Relaxed structures: ZnGeBr6

In a sheet of ZnGeBr6, every Br atom was replaced by Cl or I. Each began in the structure of ZnGeBr6, and the atoms and the in-plane lattice relaxed within its symmetry.

A sheet of ZnGeBr6, relaxed in PBE (VASP):
8
Lattice="6.5861 0 0 -3.2931 5.7038 0 0 0 15.9399" pbc="T T F"
Br -1.114 2.081 6.492
Br 2.048 3.699 6.492
Br -0.934 5.628 6.492
Zn 3.293 1.901 7.968
Ge 0 3.803 7.968
Br 1.114 2.081 9.444
Br -2.048 3.699 9.444
Br 0.934 5.628 9.444

A sheet of ZnGeCl6, relaxed in PBE (VASP):
8
Lattice="6.1925 0 0 -3.0962 5.3628 0 0 0 15.774" pbc="T T F"
Cl -1.031 1.982 6.525
Cl 1.895 3.479 6.525
Cl -0.864 5.265 6.525
Zn 3.096 1.788 7.887
Ge 0 3.575 7.887
Cl 1.031 1.982 9.249
Cl -1.895 3.479 9.249
Cl 0.864 5.265 9.249

A sheet of ZnGeI6, relaxed in PBE (VASP):
8
Lattice="7.1301 0 0 -3.5651 6.1749 0 0 0 16.2223" pbc="T T F"
I -1.235 2.215 6.479
I 2.265 3.998 6.479
I -1.03 6.137 6.479
Zn 3.565 2.058 8.111
Ge 0 4.117 8.111
I 1.235 2.215 9.744
I -2.265 3.998 9.744
I 1.03 6.137 9.744

A sheet of ZnGeCl6, held on the lattice of ZnGeBr6, relaxed in PBE (VASP):
8
Lattice="6.5861 0 0 -3.293 5.7037 0 0 0 15.9399" pbc="T T F"
Cl -1.125 2.214 6.626
Cl 1.938 3.622 6.626
Cl -0.813 5.571 6.626
Zn 3.293 1.901 7.968
Ge 0 3.802 7.968
Cl 1.125 2.214 9.31
Cl -1.938 3.622 9.31
Cl 0.813 5.571 9.31
